Relaxed structures: Ag2SnSe3

In Ag2SnSe3, one Sn atom in 6 was replaced by V, In or Pb. All runs used one cell of 36 atoms, in which the atoms and the lattice relaxed.

Ag2SnSe3 (Cm), relaxed in r2SCAN:
{"group": "Cm", "cell": {"a": 7.449, "b": 12.794, "c": 7.035, "beta": 90.0}, "sites": [["Ag", "4b", 0.156, 0.1632, 0.9991], ["Ag", "4b", 0.3438, 0.3366, 0.4992], ["Se", "2a", 0.1625, 0.5, 0.6484], ["Se", "2a", 0.3378, 0, 0.1484], ["Se", "4b", 0.1771, 0.1657, 0.6254], ["Se", "4b", 0.3228, 0.3343, 0.1254], ["Sn", "2a", 0.1694, 0.5, 0.0254], ["Sn", "2a", 0.3308, 0, 0.5254]]}

Ag2SnSe3 (Cm), relaxed in PBEsol:
{"group": "Cm", "cell": {"a": 7.336, "b": 12.655, "c": 6.973, "beta": 90.01}, "sites": [["Ag", "4b", 0.1619, 0.164, 0.9986], ["Ag", "4b", 0.3379, 0.3358, 0.4986], ["Se", "2a", 0.1675, 0.5, 0.6442], ["Se", "2a", 0.3329, 0, 0.1442], ["Se", "4b", 0.1702, 0.1682, 0.6279], ["Se", "4b", 0.3296, 0.3317, 0.1279], ["Sn", "2a", 0.1725, 0.5, 0.0256], ["Sn", "2a", 0.3278, 0, 0.5255]]}

Ag2SnSe3 (Cm), relaxed in r2SCAN+rVV10:
{"group": "Cm", "cell": {"a": 7.402, "b": 12.674, "c": 7.003, "beta": 90.0}, "sites": [["Ag", "4b", 0.1535, 0.1614, 0.9979], ["Ag", "4b", 0.3464, 0.3384, 0.4979], ["Se", "2a", 0.1637, 0.5, 0.649], ["Se", "2a", 0.3366, 0, 0.149], ["Se", "4b", 0.1782, 0.1673, 0.626], ["Se", "4b", 0.3217, 0.3326, 0.126], ["Sn", "2a", 0.1692, 0.5, 0.0262], ["Sn", "2a", 0.331, 0, 0.5261]]}

Ag2SnSe3 (started in Cm), relaxed in HSE06:
{"group": "Cmc2_1", "cell": {"a": 12.874, "b": 7.488, "c": 7.024}, "sites": [["Ag", "8b", 0.1634, 0.3441, 0.4997], ["Se", "4a", 0, 0.1592, 0.6499], ["Se", "8b", 0.1643, 0.3214, 0.1237], ["Sn", "4a", 0, 0.1688, 0.0262]]}

Ag2SnSe3 (Cm), relaxed in HISS:
{"group": "Cm", "cell": {"a": 7.469, "b": 12.826, "c": 6.987, "beta": 90.0}, "sites": [["Ag", "4b", 0.1554, 0.1631, 0.0002], ["Ag", "4b", 0.3447, 0.337, 0.5002], ["Se", "2a", 0.1568, 0.5, 0.6513], ["Se", "2a", 0.3431, 0, 0.1513], ["Se", "4b", 0.1802, 0.1636, 0.6227], ["Se", "4b", 0.3199, 0.3365, 0.1227], ["Sn", "2a", 0.1683, 0.5, 0.0259], ["Sn", "2a", 0.3316, 0, 0.5259]]}

V substituting for Sn in Ag2SnSe3 (Cm), 1 in 6, spin-polarized, relaxed in r2SCAN:
36
Lattice="-6.3473 3.6695 -6.9708 6.3473 3.6695 -6.9708 0 -7.4538 -7.0308" pbc="T T T"
Sn 0 2.349 -17.634
Ag -2.12 -1.297 -17.482
Ag 2.12 -1.297 -17.482
Se 0 2.437 -14.996
Se -2.121 -1.43 -14.862
Se 2.121 -1.43 -14.862
Sn 0 -2.562 -14.117
Sn 0 4.907 -14.149
Ag -4.382 -2.583 -13.961
Ag 4.382 -2.583 -13.961
Ag -2.07 1.037 -13.99
Ag 2.07 1.037 -13.99
Se 0 -2.736 -11.494
Se 0 4.874 -11.501
Se -4.223 -2.457 -11.361
Se 4.223 -2.457 -11.361
Se -2.112 1.264 -11.37
Se 2.112 1.264 -11.37
V 0 -5.034 -10.684
Sn 0 2.405 -10.637
Ag -1.993 -1.223 -10.513
Ag 1.993 -1.223 -10.513
Ag -4.273 2.53 -10.485
Ag 4.273 2.53 -10.485
Se 0 -4.924 -8.235
Se 0 2.436 -7.998
Se -2.118 -1.343 -7.885
Se 2.118 -1.343 -7.885
Se -4.226 2.399 -7.852
Se 4.226 2.399 -7.852
Sn 0 -2.522 -7.228
Ag -2.102 1.088 -6.926
Ag 2.102 1.088 -6.926
Se 0 -2.529 -4.569
Se -1.945 1.382 -4.314
Se 1.945 1.382 -4.314

V substituting for Sn in Ag2SnSe3 (Cm), 1 in 6, spin-polarized, relaxed in PBEsol:
36
Lattice="-6.2666 3.6065 -6.9326 6.2666 3.6065 -6.9326 0 -7.3263 -6.9925" pbc="T T T"
Sn 0 2.287 -17.531
Ag -2.108 -1.321 -17.393
Ag 2.108 -1.321 -17.393
Se 0 2.352 -14.891
Se -2.13 -1.357 -14.811
Se 2.13 -1.357 -14.811
Sn 0 -2.5 -14.053
Sn 0 4.84 -14.073
Ag -4.317 -2.501 -13.891
Ag 4.317 -2.501 -13.891
Ag -2.054 1.062 -13.914
Ag 2.054 1.062 -13.914
Se 0 -2.675 -11.39
Se 0 4.822 -11.416
Se -4.14 -2.463 -11.334
Se 4.14 -2.463 -11.334
Se -2.114 1.186 -11.336
Se 2.114 1.186 -11.336
V 0 -4.929 -10.602
Sn 0 2.337 -10.577
Ag -1.992 -1.243 -10.437
Ag 1.992 -1.243 -10.437
Ag -4.198 2.44 -10.413
Ag 4.198 2.44 -10.413
Se 0 -4.885 -8.214
Se -2.121 -1.267 -7.856
Se 2.121 -1.267 -7.856
Se 0 2.353 -7.929
Se -4.136 2.403 -7.825
Se 4.136 2.403 -7.825
Sn 0 -2.454 -7.17
Ag -2.083 1.115 -6.867
Ag 2.083 1.115 -6.867
Se 0 -2.44 -4.506
Se -1.905 1.325 -4.288
Se 1.905 1.325 -4.288

V substituting for Sn in Ag2SnSe3 (Cm), 1 in 6, spin-polarized, relaxed in r2SCAN+rVV10:
36
Lattice="-6.28 3.6367 -6.9339 6.28 3.6367 -6.9339 0 -7.4225 -7.0121" pbc="T T T"
Sn 0 2.314 -17.549
Ag -2.086 -1.294 -17.399
Ag 2.086 -1.294 -17.399
Se 0 2.393 -14.922
Se -2.132 -1.479 -14.8
Se 2.132 -1.479 -14.8
Sn 0 -2.583 -14.071
Sn 0 4.857 -14.083
Ag -4.392 -2.619 -13.866
Ag 4.392 -2.619 -13.866
Ag -2.021 0.96 -13.928
Ag 2.021 0.96 -13.928
Se 0 -2.739 -11.457
Se 0 4.851 -11.445
Se -4.149 -2.439 -11.299
Se 4.149 -2.439 -11.299
Se -2.109 1.26 -11.333
Se 2.109 1.26 -11.333
V 0 -5.025 -10.65
Sn 0 2.387 -10.593
Ag -1.92 -1.194 -10.465
Ag 1.92 -1.194 -10.465
Ag -4.25 2.522 -10.427
Ag 4.25 2.522 -10.427
Se 0 -4.913 -8.214
Se 0 2.389 -7.966
Se -2.121 -1.363 -7.864
Se 2.121 -1.363 -7.864
Se -4.162 2.375 -7.817
Se 4.162 2.375 -7.817
Sn 0 -2.52 -7.205
Ag -2.068 1.037 -6.89
Ag 2.068 1.037 -6.89
Se 0 -2.508 -4.558
Se -1.946 1.378 -4.306
Se 1.946 1.378 -4.306

V substituting for Sn in Ag2SnSe3 (Cm), 1 in 6, spin-polarized, relaxed in HSE06:
36
Lattice="-6.393 3.701 -6.9721 6.393 3.701 -6.9721 0 -7.4863 -7.0156" pbc="T T T"
Sn 0 2.391 -17.637
Ag -2.117 -1.262 -17.468
Ag 2.117 -1.262 -17.468
Se 0 2.491 -15.003
Se -2.109 -1.417 -14.835
Se 2.109 -1.417 -14.835
Sn 0 -2.555 -14.103
Sn 0 4.947 -14.148
Ag -4.384 -2.582 -13.97
Ag 4.384 -2.582 -13.97
Ag -2.089 1.078 -13.987
Ag 2.089 1.078 -13.987
Se 0 -2.745 -11.496
Se 0 4.887 -11.51
Se -4.275 -2.444 -11.347
Se 4.275 -2.444 -11.347
Se -2.107 1.292 -11.349
Se 2.107 1.292 -11.349
V 0 -5.051 -10.682
Sn 0 2.433 -10.639
Ag -2.024 -1.219 -10.5
Ag 2.024 -1.219 -10.5
Ag -4.304 2.541 -10.489
Ag 4.304 2.541 -10.489
Se 0 -4.926 -8.21
Se 0 2.492 -8.008
Se -2.11 -1.348 -7.858
Se 2.11 -1.348 -7.858
Se -4.278 2.403 -7.84
Se 4.278 2.403 -7.84
Sn 0 -2.534 -7.228
Ag -2.11 1.116 -6.945
Ag 2.11 1.116 -6.945
Se 0 -2.566 -4.578
Se -1.945 1.413 -4.292
Se 1.945 1.413 -4.292

V substituting for Sn in Ag2SnSe3 (Cm), 1 in 6, spin-polarized, relaxed in HISS:
36
Lattice="-6.373 3.6975 -6.9407 6.373 3.6975 -6.9407 0 -7.4622 -6.9748" pbc="T T T"
Sn 0 2.405 -17.55
Ag -2.098 -1.233 -17.384
Ag 2.098 -1.233 -17.384
Se 0 2.511 -14.939
Se -2.092 -1.413 -14.758
Se 2.092 -1.413 -14.758
Sn 0 4.94 -14.078
Sn 0 -2.54 -14.039
Ag -4.368 -2.568 -13.903
Ag 4.368 -2.568 -13.903
Ag -2.079 1.082 -13.921
Ag 2.079 1.082 -13.921
Se 0 -2.728 -11.461
Se 0 4.866 -11.465
Se -4.273 -2.417 -11.282
Se 4.273 -2.417 -11.282
Se -2.088 1.307 -11.287
Se 2.088 1.307 -11.287
V 0 -5.027 -10.627
Sn 0 2.439 -10.586
Ag -2.017 -1.205 -10.449
Ag 2.017 -1.205 -10.449
Ag -4.291 2.544 -10.441
Ag 4.291 2.544 -10.441
Se 0 -4.888 -8.153
Se 0 2.506 -7.98
Se -2.094 -1.351 -7.811
Se 2.094 -1.351 -7.811
Se -4.277 2.39 -7.796
Se 4.277 2.39 -7.796
Sn 0 -2.52 -7.185
Ag -2.102 1.116 -6.916
Ag 2.102 1.116 -6.916
Se 0 -2.569 -4.561
Se -1.937 1.419 -4.265
Se 1.937 1.419 -4.265

In substituting for Sn in Ag2SnSe3 (Cm), 1 in 6, relaxed in r2SCAN:
36
Lattice="-6.3863 3.7146 -7.0421 6.3863 3.7146 -7.0421 0 -7.4165 -7.0354" pbc="T T T"
Sn 0 2.468 -17.797
Ag -2.104 -1.15 -17.585
Ag 2.104 -1.15 -17.585
Se 0 2.517 -15.137
Se -2.129 -1.312 -14.976
Se 2.129 -1.312 -14.976
Sn 0 4.984 -14.27
Sn 0 -2.429 -14.224
Ag -2.094 1.156 -14.074
Ag 2.094 1.156 -14.074
Ag -4.321 -2.536 -14.04
Ag 4.321 -2.536 -14.04
Se 0 -2.491 -11.626
Se 0 4.934 -11.621
Se -2.124 1.329 -11.46
Se 2.124 1.329 -11.46
Se -4.246 -2.387 -11.422
Se 4.246 -2.387 -11.422
In 0 -4.998 -10.753
Sn 0 2.471 -10.741
Ag -2.036 -1.14 -10.559
Ag 2.036 -1.14 -10.559
Ag -4.299 2.586 -10.533
Ag 4.299 2.586 -10.533
Se 0 -4.916 -8.058
Se 0 2.516 -8.092
Se -2.117 -1.314 -7.947
Se 2.117 -1.314 -7.947
Se -4.253 2.407 -7.93
Se 4.253 2.407 -7.93
Sn 0 -2.482 -7.223
Ag -2.074 1.14 -7.004
Ag 2.074 1.14 -7.004
Se 0 -2.487 -4.563
Se -2.168 1.296 -4.426
Se 2.168 1.296 -4.426

In substituting for Sn in Ag2SnSe3 (Cm), 1 in 6, relaxed in PBEsol:
36
Lattice="-6.306 3.6659 -6.9955 6.306 3.6659 -6.9955 0 -7.3034 -6.9804" pbc="T T T"
Sn 0 2.415 -17.666
Ag -2.077 -1.172 -17.451
Ag 2.077 -1.172 -17.451
Se 0 2.454 -15
Se -2.129 -1.235 -14.881
Se 2.129 -1.235 -14.881
Sn 0 4.941 -14.167
Sn 0 -2.371 -14.101
Ag -2.079 1.197 -13.98
Ag 2.079 1.197 -13.98
Ag -4.25 -2.446 -13.944
Ag 4.25 -2.446 -13.944
Se 0 -2.412 -11.488
Se 0 4.897 -11.505
Se -4.164 -2.409 -11.365
Se 4.164 -2.409 -11.365
Se -2.126 1.264 -11.401
Se 2.126 1.264 -11.401
In 0 -4.926 -10.662
Sn 0 2.417 -10.65
Ag -2.051 -1.155 -10.479
Ag 2.051 -1.155 -10.479
Ag -4.232 2.509 -10.484
Ag 4.232 2.509 -10.484
Se 0 -4.863 -7.975
Se 0 2.444 -7.988
Se -2.123 -1.233 -7.904
Se 2.123 -1.233 -7.904
Se -4.177 2.434 -7.911
Se 4.177 2.434 -7.911
Sn 0 -2.409 -7.161
Ag -2.082 1.191 -6.969
Ag 2.082 1.191 -6.969
Se 0 -2.419 -4.493
Se -2.159 1.24 -4.414
Se 2.159 1.24 -4.414

In substituting for Sn in Ag2SnSe3 (Cm), 1 in 6, relaxed in r2SCAN+rVV10:
36
Lattice="-6.3255 3.6952 -7.0131 6.3255 3.6952 -7.0131 0 -7.3651 -6.9996" pbc="T T T"
Sn 0 2.463 -17.724
Ag -2.062 -1.111 -17.499
Ag 2.062 -1.111 -17.499
Se 0 2.5 -15.074
Se -2.13 -1.305 -14.912
Se 2.13 -1.305 -14.912
Sn 0 -2.405 -14.163
Sn 0 4.96 -14.212
Ag -4.3 -2.53 -13.962
Ag 4.3 -2.53 -13.962
Ag -2.053 1.141 -14.009
Ag 2.053 1.141 -14.009
Se 0 -2.468 -11.575
Se 0 4.922 -11.573
Se -4.181 -2.354 -11.37
Se 4.181 -2.354 -11.37
Se -2.125 1.338 -11.417
Se 2.125 1.338 -11.417
In 0 -4.966 -10.709
Sn 0 2.466 -10.701
Ag -1.989 -1.099 -10.502
Ag 1.989 -1.099 -10.502
Ag -4.282 2.59 -10.476
Ag 4.282 2.59 -10.476
Se 0 2.496 -8.062
Se 0 -4.893 -8.027
Se -2.116 -1.309 -7.916
Se 2.116 -1.309 -7.916
Se -4.192 2.389 -7.897
Se 4.192 2.389 -7.897
Sn 0 -2.467 -7.194
Ag -2.03 1.12 -6.972
Ag 2.03 1.12 -6.972
Se 0 -2.46 -4.544
Se -2.168 1.294 -4.412
Se 2.168 1.294 -4.412

In substituting for Sn in Ag2SnSe3 (Cm), 1 in 6, relaxed in HSE06:
36
Lattice="-6.429 3.7249 -7.0415 6.429 3.7249 -7.0415 0 -7.4475 -7.0403" pbc="T T T"
Sn 0 2.472 -17.794
Ag -2.129 -1.175 -17.599
Ag 2.129 -1.175 -17.599
Se 0 2.541 -15.143
Se -2.12 -1.321 -14.973
Se 2.12 -1.321 -14.973
Sn 0 4.996 -14.272
Sn 0 -2.443 -14.23
Ag -4.335 -2.536 -14.053
Ag 4.335 -2.536 -14.053
Ag -2.121 1.166 -14.08
Ag 2.121 1.166 -14.08
Se 0 -2.523 -11.64
Se 0 4.921 -11.629
Se -4.299 -2.396 -11.417
Se 4.299 -2.396 -11.417
Se -2.115 1.328 -11.448
Se 2.115 1.328 -11.448
In 0 -5.022 -10.757
Sn 0 2.473 -10.74
Ag -2.06 -1.168 -10.57
Ag 2.06 -1.168 -10.57
Ag -4.311 2.583 -10.545
Ag 4.311 2.583 -10.545
Se 0 -4.923 -8.059
Se 0 2.546 -8.099
Se -2.106 -1.329 -7.937
Se 2.106 -1.329 -7.937
Se -4.305 2.412 -7.921
Se 4.305 2.412 -7.921
Sn 0 -2.502 -7.219
Ag -2.104 1.147 -7.01
Ag 2.104 1.147 -7.01
Se 0 -2.518 -4.566
Se -2.164 1.302 -4.417
Se 2.164 1.302 -4.417

Pb substituting for Sn in Ag2SnSe3 (Cm), 1 in 6, relaxed in r2SCAN:
36
Lattice="-6.4192 3.7432 -7.0687 6.4192 3.7432 -7.0687 0 -7.425 -7.0364" pbc="T T T"
Sn 0 2.525 -17.817
Ag -2.119 -1.133 -17.691
Ag 2.119 -1.133 -17.691
Se 0 2.566 -15.161
Se -2.131 -1.268 -15.049
Se 2.131 -1.268 -15.049
Sn 0 -2.374 -14.309
Sn 0 5.04 -14.316
Ag -2.102 1.199 -14.126
Ag 2.102 1.199 -14.126
Ag -4.281 -2.482 -14.049
Ag 4.281 -2.482 -14.049
Se 0 -2.392 -11.686
Se 0 4.971 -11.662
Se -2.107 1.332 -11.491
Se 2.107 1.332 -11.491
Se -4.282 -2.36 -11.421
Se 4.282 -2.36 -11.421
Sn 0 2.502 -10.777
Pb 0 -4.979 -10.743
Ag -2.07 -1.138 -10.55
Ag 2.07 -1.138 -10.55
Ag -4.259 2.572 -10.572
Ag 4.259 2.572 -10.572
Se 0 2.559 -8.124
Se 0 -4.93 -7.953
Se -2.113 -1.315 -7.926
Se 2.113 -1.315 -7.926
Se -4.299 2.457 -7.943
Se 4.299 2.457 -7.943
Sn 0 -2.458 -7.167
Ag -2.105 1.191 -7.101
Ag 2.105 1.191 -7.101
Se 0 -2.478 -4.513
Se -2.201 1.248 -4.484
Se 2.201 1.248 -4.484

Pb substituting for Sn in Ag2SnSe3 (Cm), 1 in 6, relaxed in PBEsol:
36
Lattice="-6.3489 3.6731 -6.9862 6.3489 3.6731 -6.9862 0 -7.3424 -6.9842" pbc="T T T"
Sn 0 2.414 -17.634
Ag -2.092 -1.201 -17.498
Ag 2.092 -1.201 -17.498
Se 0 2.448 -14.975
Se -2.135 -1.243 -14.903
Se 2.135 -1.243 -14.903
Sn 0 -2.37 -14.163
Sn 0 4.945 -14.163
Ag -2.088 1.186 -13.975
Ag 2.088 1.186 -13.975
Ag -4.226 -2.457 -13.92
Ag 4.226 -2.457 -13.92
Se 0 -2.353 -11.535
Se 0 4.902 -11.503
Se -2.121 1.249 -11.385
Se 2.121 1.249 -11.385
Se -4.203 -2.408 -11.333
Se 4.203 -2.408 -11.333
Sn 0 2.415 -10.657
Pb 0 -4.954 -10.646
Ag -2.067 -1.182 -10.452
Ag 2.067 -1.182 -10.452
Ag -4.226 2.469 -10.459
Ag 4.226 2.469 -10.459
Se 0 2.461 -7.999
Se 0 -4.918 -7.864
Se -2.121 -1.267 -7.869
Se 2.121 -1.267 -7.869
Se -4.219 2.444 -7.873
Se 4.219 2.444 -7.873
Sn 0 -2.425 -7.115
Ag -2.088 1.192 -7.012
Ag 2.088 1.192 -7.012
Se 0 -2.428 -4.456
Se -2.208 1.184 -4.439
Se 2.208 1.184 -4.439

Pb substituting for Sn in Ag2SnSe3 (Cm), 1 in 6, relaxed in r2SCAN+rVV10:
36
Lattice="-6.3644 3.7233 -7.0401 6.3644 3.7233 -7.0401 0 -7.3668 -6.9979" pbc="T T T"
Sn 0 2.524 -17.743
Ag -2.091 -1.093 -17.613
Ag 2.091 -1.093 -17.613
Se 0 2.553 -15.098
Se -2.131 -1.252 -14.993
Se 2.131 -1.252 -14.993
Sn 0 5.02 -14.259
Sn 0 -2.341 -14.249
Ag -2.059 1.188 -14.057
Ag 2.059 1.188 -14.057
Ag -4.255 -2.462 -13.972
Ag 4.255 -2.462 -13.972
Se 0 -2.359 -11.636
Se 0 4.958 -11.617
Se -4.222 -2.323 -11.367
Se 4.222 -2.323 -11.367
Se -2.105 1.333 -11.446
Se 2.105 1.333 -11.446
Pb 0 -4.934 -10.694
Sn 0 2.496 -10.739
Ag -2.028 -1.105 -10.481
Ag 2.028 -1.105 -10.481
Ag -4.238 2.571 -10.517
Ag 4.238 2.571 -10.517
Se 0 2.542 -8.096
Se 0 -4.904 -7.916
Se -2.114 -1.307 -7.884
Se 2.114 -1.307 -7.884
Se -4.243 2.444 -7.91
Se 4.243 2.444 -7.91
Sn 0 -2.438 -7.133
Ag -2.062 1.181 -7.069
Ag 2.062 1.181 -7.069
Se 0 -2.446 -4.489
Se -2.195 1.242 -4.471
Se 2.195 1.242 -4.471

Pb substituting for Sn in Ag2SnSe3 (Cm), 1 in 6, relaxed in HSE06:
36
Lattice="-6.4524 3.749 -7.0416 6.4524 3.749 -7.0416 0 -7.4958 -7.0408" pbc="T T T"
Sn 0 2.491 -17.782
Ag -2.089 -1.17 -17.617
Ag 2.089 -1.17 -17.617
Se 0 2.566 -15.138
Se -2.12 -1.324 -14.972
Se 2.12 -1.324 -14.972
Sn 0 -2.453 -14.278
Sn 0 5.025 -14.278
Ag -2.114 1.181 -14.087
Ag 2.114 1.181 -14.087
Ag -4.324 -2.549 -14.048
Ag 4.324 -2.549 -14.048
Se 0 -2.509 -11.653
Se 0 4.932 -11.632
Se -4.329 -2.399 -11.406
Se 4.329 -2.399 -11.406
Se -2.108 1.327 -11.438
Se 2.108 1.327 -11.438
Pb 0 -5.067 -10.758
Sn 0 2.48 -10.745
Ag -2.087 -1.177 -10.552
Ag 2.087 -1.177 -10.552
Ag -4.312 2.557 -10.552
Ag 4.312 2.557 -10.552
Se 0 2.572 -8.102
Se 0 -4.953 -8.009
Se -2.109 -1.345 -7.908
Se 2.109 -1.345 -7.908
Se -4.34 2.436 -7.906
Se 4.34 2.436 -7.906
Sn 0 -2.49 -7.198
Ag -2.119 1.177 -7.072
Ag 2.119 1.177 -7.072
Se 0 -2.545 -4.551
Se -2.206 1.282 -4.43
Se 2.206 1.282 -4.43

Pb substituting for Sn in Ag2SnSe3 (Cm), 1 in 6, relaxed in HISS:
36
Lattice="-6.4283 3.7414 -7.0025 6.4283 3.7414 -7.0025 0 -7.4725 -6.9976" pbc="T T T"
Sn 0 2.499 -17.678
Ag -2.075 -1.147 -17.514
Ag 2.075 -1.147 -17.514
Se 0 2.579 -15.06
Se -2.101 -1.328 -14.876
Se 2.101 -1.328 -14.876
Sn 0 -2.447 -14.19
Sn 0 5.009 -14.192
Ag -4.311 -2.547 -13.976
Ag 4.311 -2.547 -13.976
Ag -2.104 1.178 -14.008
Ag 2.104 1.178 -14.008
Se 0 -2.515 -11.59
Se 0 4.909 -11.573
Se -2.089 1.341 -11.364
Se 2.089 1.341 -11.364
Se -4.326 -2.374 -11.338
Se 4.326 -2.374 -11.338
Pb 0 -5.043 -10.696
Sn 0 2.485 -10.68
Ag -2.081 -1.163 -10.495
Ag 2.081 -1.163 -10.495
Ag -4.303 2.558 -10.496
Ag 4.303 2.558 -10.496
Se 0 2.584 -8.063
Se 0 -4.923 -7.979
Se -2.09 -1.351 -7.856
Se 2.09 -1.351 -7.856
Se -4.335 2.415 -7.855
Se 4.335 2.415 -7.855
Sn 0 -2.488 -7.157
Ag -2.106 1.17 -7.035
Ag 2.106 1.17 -7.035
Se 0 -2.551 -4.536
Se -2.185 1.296 -4.394
Se 2.185 1.296 -4.394
